CoVC2 (Pnma)

The starting structure is that of TaNiB2 (Pnma), with Ni replaced by Co, Ta replaced by V, and B replaced by C.

Method
VASP relaxed the atoms and the lattice in PBE, with PBE PAW potentials (C, V_pv, Co), a 520 eV cutoff, Gaussian smearing of 0.1 eV and 4×10×3 k-points along the computed cell's own vectors. The spins are collinear and spin–orbit coupling is left out, so no moment has an orbital part. An atom's moment is the part within a sphere round it, so the atoms' moments needn't add up to the cell's. In a test, a search of spin orders like the one below ended with antiparallel spins for three in four known antiferromagnets, and with parallel ones for seven in eight ferromagnets.

Computing times, on virtual CPUs of a shared Intel Xeon server
Method | k-points | Work | Runs | Total CPU time
PBE (VASP) | 4×10×3 | 1 cell of 16 atoms, relaxed | 6 | 71 min
A total includes any relaxation, mostly from another method's geometry, and further runs for band edges, spin states, other properties or references, whose cells and meshes can differ.

The atoms moved far, or the cell changed much in shape, as it relaxed. So its bonds may not be those of the starting structure. The PBE formation energy is against the pure elements, each relaxed by the same method, and has no fitted corrections. In a test on known compounds, such values lay typically 0.05 eV per atom from measured enthalpies, and over 0.18 in one case of ten.

Structure
The crystal is orthorhombic (Pnma). Its 16-atom cell in POSCAR format:
CoVC2
1.0
6.0814 0 0
0 2.5605 0
0 0 8.361
C V Co
8 4 4
Direct
0.2171 0.25 0.1657
0.7829 0.75 0.8343
0.7171 0.25 0.3343
0.2829 0.75 0.6657
0.2424 0.25 0.5684
0.2576 0.75 0.0684
0.7424 0.25 0.9316
0.7576 0.75 0.4316
0.0862 0.25 0.8722
0.9138 0.75 0.1278
0.5862 0.25 0.6278
0.4138 0.75 0.3722
0.4428 0.75 0.8705
0.9428 0.75 0.6295
0.5572 0.25 0.1295
0.0572 0.25 0.3705

Spin moments in μB, in the same order of atoms:
PBE: 0.00 0.00 0.00 0.00 0.00 0.00 0.00 0.00 0.00 0.00 0.00 0.00 0.00 0.00 0.00 0.00

Results
Net spin moment of the 16-atom cell: PBE gives 0.00 μB
Formation energy: PBE gives 0.241 eV/atom
Volume: PBE gives 8.14 Å³ per atom

In PBE the state given has no atom with a moment of 0.1 μB or more, and no gap or one of under 0.1 eV. Its spins started with sizes of 2.5 μB on V and 2.5 μB on Co. The crystal was first relaxed from a start with parallel spins, and two other patterns of signs were then tried at that geometry. The first state is the one given. The nearest other had antiparallel spins that cancel, and lay within 1 meV per atom of Co or V of it, above or below. So small a difference leaves the true order open. The relaxation kept the symmetry of the atoms and their starting spins. Any distortions of under 0.02 Å were then averaged out.

As the formation energy is positive, the crystal is unstable against its elements in this method.